Computed properties of IrNi3Si2 (P-3m1)

IrNi3Si2 was built from PtNi3Si2 (P-3m1; itself made from Ni2Si by substitution) by replacing Pt by Ir.

How was it computed?
PBE: plane-wave DFT (VASP), gave the structure
SevenNet-0: machine-learned potential, relaxed for itself

Computing times, on virtual CPUs of a shared server
Method | k-points | One run
PBE (VASP) | 11×11×7 | 1.8 min on 1 CPU
r2SCAN (VASP) | 11×11×7 | 5.1 min on 4 CPUs
SevenNet-0 | n/a | under 1 s on 1 CPU
One run is the wall time to compute the 6-atom cell from scratch, at fixed geometry with those k-points, plus any analysis of its bands, orbitals and charges, which differs between methods.

A machine-learned potential finds that this structure, once disturbed, distorts and gains at least 55 meV per atom. The density of states is a broadened average over interpolated bands, and can be 20% or more from the value at the Fermi level itself. The properties listed below are for a state with no moment on Ni.

Where are the atoms?
The crystal is trigonal (P-3m1). Its primitive cell in extended XYZ format, in Å:
6
Lattice="3.9466 0 0 -1.9733 3.4178 0 0 0 5.1915" pbc="T T T"
Si 1.973 1.139 1.326
Si 0 2.279 3.866
Ni 0 2.279 1.14
Ni 1.973 1.139 4.051
Ni 0 0 0
Ir 0 0 2.596

What does the calculation predict?
Property | Method and value
Formation energy (eV/atom) | PBE gives −0.507, SevenNet-0 gives −0.538
Volume per atom (Å³) | PBE gives 11.67, SevenNet-0 gives 11.71
Density of states at E_F (states/eV per atom) | PBE gives 0.41

It has no band gap in PBE, and the states at the Fermi level are mainly Ni d and Ir d.

What is known of its stability?
At 0 K, SevenNet-0 finds almost no stiffness against one strain.